Monoclinic HgCd5Se3Te3 from first principles

This crystal was derived from MgCd5Se3Te3 (Pm; itself made from CdTe by substitution) by replacing Mg by Hg.

VASP relaxed the cell in HSE06, with PBE PAW potentials (Se, Cd, Te_GW, Hg), a 450 eV cutoff, Gaussian smearing of 0.02 eV, 25% exact exchange screened at 0.2 1/Å, and energies, forces and stresses corrected to twice the k-points along each axis by r2SCAN's change. A copy was also relaxed with r2SCAN (VASP) and the machine-learned potential SevenNet-0.

Computing times, on virtual CPUs of a shared Intel Xeon server
Method | k-points | One run
HSE06 (VASP) | 2×5×2 | 9.6 min on 16 CPUs
r2SCAN (VASP) | 3×6×2 | 4.9 min on 4 CPUs
SCAN (VASP) | 3×6×2 | 8.8 min on 1 CPU
r2SCAN-L (VASP) | 3×6×2 | 4.3 min on 6 CPUs
HSE12s (VASP) | 2×3×1 | 5.5 min on 2 CPUs
SevenNet-0 | n/a | under 1 s on 1 CPU
One run is the wall time to compute the 12-atom cell from scratch, at fixed geometry with those k-points, plus any analysis of its bands, orbitals and charges, which differs between methods. Semilocal runs correct the energies, forces and stresses of HSE06 (VASP) for a coarse k-mesh, and a single run's time leaves them out.

Spin-orbit coupling is left out of the properties listed below, though the crystal holds Hg and Te. The HSE06 k-mesh is coarse, which can put its gap about 0.05 eV off.

The crystal is monoclinic (Pm). Its primitive cell in extended XYZ format, in Å:
12
Lattice="7.7852 0 0.0041 0 4.5003 0 0.0058 0 11.0123" pbc="T T T"
Hg 5.206 0 7.408
Se 3.914 2.25 8.261
Se 7.777 0 8.319
Se 6.5 2.25 0.839
Cd 7.7 0 10.977
Cd 3.999 2.25 10.924
Cd 6.499 2.25 3.508
Cd 1.292 2.25 7.541
Cd 2.577 0 3.681
Te 1.263 2.25 4.695
Te 2.591 0 0.866
Te 5.217 0 4.59

Property | HSE06 | r2SCAN | SevenNet-0
Band gap (eV) | 0.76 | 0.34 | n/a
Formation energy (eV/atom) | −0.585 | −0.561 | −0.482
Volume per atom (Å³) | 32.15 | 32.10 | 33.26
Bulk modulus (GPa) | n/a | n/a | 37

In HSE06 the valence edge is mainly Te p; the conduction edge is mainly Cd s, Hg s and Se s. LDA in the program Quantum ESPRESSO disagrees on the band gap, giving 0.00 eV. PBEsol in the program GPAW disagrees on the band gap, giving 0.00 eV.

At 0 K, SevenNet-0 finds no imaginary vibration in a supercell of 48 atoms.